Relaxed structures: Al2PAs

Hydrostatic pressure was applied to Al2PAs. The atoms and the lattice relaxed at each pressure.

Al2PAs (P3m1), at 0.5 GPa, relaxed in PBE (VASP):
{"group": "P3m1", "cell": {"a": 3.955, "c": 12.996}, "sites": [["Al", "1a", 0, 0, 0.2577], ["Al", "1a", 0, 0, 0.7421], ["Al", "1c", "2/3", "1/3", 0.4998], ["Al", "1c", "2/3", "1/3", 0.9999], ["As", "1a", 0, 0, 0.0668], ["As", "1c", "2/3", "1/3", 0.8094], ["P", "1a", 0, 0, 0.5584], ["P", "1c", "2/3", "1/3", 0.3158]]}

Al2PAs (P3m1), at 1 GPa, relaxed in PBE (VASP):
{"group": "P3m1", "cell": {"a": 3.947, "c": 12.969}, "sites": [["Al", "1a", 0, 0, 0.2577], ["Al", "1a", 0, 0, 0.7421], ["Al", "1c", "2/3", "1/3", 0.4998], ["Al", "1c", "2/3", "1/3", 0.9999], ["As", "1a", 0, 0, 0.0669], ["As", "1c", "2/3", "1/3", 0.8094], ["P", "1a", 0, 0, 0.5584], ["P", "1c", "2/3", "1/3", 0.3158]]}

Al2PAs (P3m1), at 1.5 GPa, relaxed in PBE (VASP):
{"group": "P3m1", "cell": {"a": 3.939, "c": 12.942}, "sites": [["Al", "1a", 0, 0, 0.2577], ["Al", "1a", 0, 0, 0.7421], ["Al", "1c", "2/3", "1/3", 0.4998], ["Al", "1c", "2/3", "1/3", 0.9999], ["As", "1a", 0, 0, 0.0669], ["As", "1c", "2/3", "1/3", 0.8095], ["P", "1a", 0, 0, 0.5584], ["P", "1c", "2/3", "1/3", 0.3158]]}

Al2PAs (P3m1), at 2 GPa, relaxed in PBE (VASP):
{"group": "P3m1", "cell": {"a": 3.93, "c": 12.917}, "sites": [["Al", "1a", 0, 0, 0.2577], ["Al", "1a", 0, 0, 0.7421], ["Al", "1c", "2/3", "1/3", 0.4998], ["Al", "1c", "2/3", "1/3", 0.9999], ["As", "1a", 0, 0, 0.0669], ["As", "1c", "2/3", "1/3", 0.8095], ["P", "1a", 0, 0, 0.5583], ["P", "1c", "2/3", "1/3", 0.3158]]}
